Relaxed structures: SrMg5Pd2

Films of SrMg5Pd2 with (010) faces were cut to different thicknesses. Each has the bulk's composition, and bare surfaces. Indices refer to the conventional cell of the ordered crystal (Immm). The in-plane lattice was held at the bulk's, and all atoms relaxed.

SrMg5Pd2 (Immm), relaxed in PBEsol (VASP):
{"group": "Immm", "cell": {"a": 4.296, "b": 8.156, "c": 10.284}, "sites": [["Mg", "2d", 0, 0.5, 0], ["Mg", "8l", 0, 0.1844, 0.3355], ["Pd", "4j", 0, 0.5, 0.2527], ["Sr", "2a", 0, 0, 0]]}

The (010) surface of SrMg5Pd2 (Immm), 4.1 Å film, relaxed in r2SCAN (VASP):
8
Lattice="4.3343 0 0 0 10.3536 0 0 0 16.0087" pbc="T T F"
Mg 2.167 1.82 6.569
Mg 2.167 8.533 6.569
Mg 0 0 8.004
Pd 0 2.592 8.004
Sr 2.167 5.177 8.004
Pd 0 7.762 8.004
Mg 2.167 1.82 9.439
Mg 2.167 8.533 9.439

The (010) surface of SrMg5Pd2 (Immm), 4.1 Å film, relaxed in PBEsol (VASP):
8
Lattice="4.2963 0 0 0 10.2836 0 0 0 16.0087" pbc="T T F"
Mg 2.148 1.831 6.558
Mg 2.148 8.453 6.558
Mg 0 0 8.004
Pd 0 2.6 8.004
Sr 2.148 5.142 8.004
Pd 0 7.683 8.004
Mg 2.148 1.831 9.451
Mg 2.148 8.453 9.451

The (010) surface of SrMg5Pd2 (Immm), 8.2 Å film, relaxed in r2SCAN (VASP):
16
Lattice="4.3343 0 0 0 10.3536 0 0 0 20.087" pbc="T T F"
Mg 2.167 1.862 6.55
Mg 2.167 8.492 6.55
Mg 0 0 7.851
Pd 0 2.591 8.022
Pd 0 7.763 8.022
Sr 2.167 5.177 8.091
Mg 2.167 1.712 9.508
Mg 2.167 8.642 9.508
Mg 0 3.465 10.579
Mg 0 6.888 10.579
Sr 0 0 11.996
Pd 2.167 2.586 12.065
Pd 2.167 7.768 12.065
Mg 2.167 5.177 12.236
Mg 0 3.315 13.537
Mg 0 7.039 13.537

The (010) surface of SrMg5Pd2 (Immm), 8.2 Å film, relaxed in PBEsol (VASP):
16
Lattice="4.2963 0 0 0 10.2836 0 0 0 20.087" pbc="T T F"
Mg 2.148 1.894 6.532
Mg 2.148 8.389 6.532
Mg 0 0 7.833
Pd 0 2.599 8.022
Pd 0 7.685 8.022
Sr 2.148 5.142 8.126
Mg 2.148 1.692 9.503
Mg 2.148 8.592 9.503
Mg 0 3.45 10.584
Mg 0 6.834 10.584
Sr 0 0 11.961
Pd 2.148 2.543 12.065
Pd 2.148 7.74 12.065
Mg 2.148 5.142 12.254
Mg 0 3.247 13.555
Mg 0 7.036 13.555

The (010) surface of SrMg5Pd2 (Immm), 12.2 Å film, relaxed in r2SCAN (VASP):
24
Lattice="4.3343 0 0 0 10.3536 0 0 0 24.1653" pbc="T T F"
Mg 2.167 1.845 6.579
Mg 2.167 8.509 6.579
Mg 0 0 7.916
Pd 0 2.591 8.023
Sr 2.167 5.177 8.04
Pd 0 7.763 8.023
Mg 2.167 1.717 9.511
Mg 2.167 8.637 9.511
Mg 0 3.485 10.567
Mg 0 6.868 10.567
Sr 0 0 12.083
Pd 2.167 2.578 12.083
Mg 2.167 5.177 12.083
Pd 2.167 7.776 12.083
Mg 0 3.485 13.598
Mg 0 6.868 13.598
Mg 2.167 1.717 14.654
Mg 2.167 8.637 14.654
Pd 0 2.591 16.142
Sr 2.167 5.177 16.126
Pd 0 7.763 16.142
Mg 0 0 16.249
Mg 2.167 1.845 17.586
Mg 2.167 8.509 17.586

The (010) surface of SrMg5Pd2 (Immm), 12.2 Å film, relaxed in PBEsol (VASP):
24
Lattice="4.2963 0 0 0 10.2836 0 0 0 24.1653" pbc="T T F"
Mg 2.148 1.872 6.564
Mg 2.148 8.412 6.564
Mg 0 0 7.899
Pd 0 2.597 8.023
Pd 0 7.687 8.023
Sr 2.148 5.142 8.067
Mg 2.148 1.69 9.511
Mg 2.148 8.593 9.511
Mg 0 3.46 10.569
Mg 0 6.824 10.569
Sr 0 0 12.083
Pd 2.148 2.537 12.083
Mg 2.148 5.142 12.083
Pd 2.148 7.746 12.083
Mg 0 3.46 13.596
Mg 0 6.824 13.596
Mg 2.148 1.69 14.655
Mg 2.148 8.593 14.655
Pd 0 2.597 16.142
Sr 2.148 5.142 16.098
Pd 0 7.687 16.142
Mg 0 0 16.266
Mg 2.148 1.872 17.601
Mg 2.148 8.412 17.601
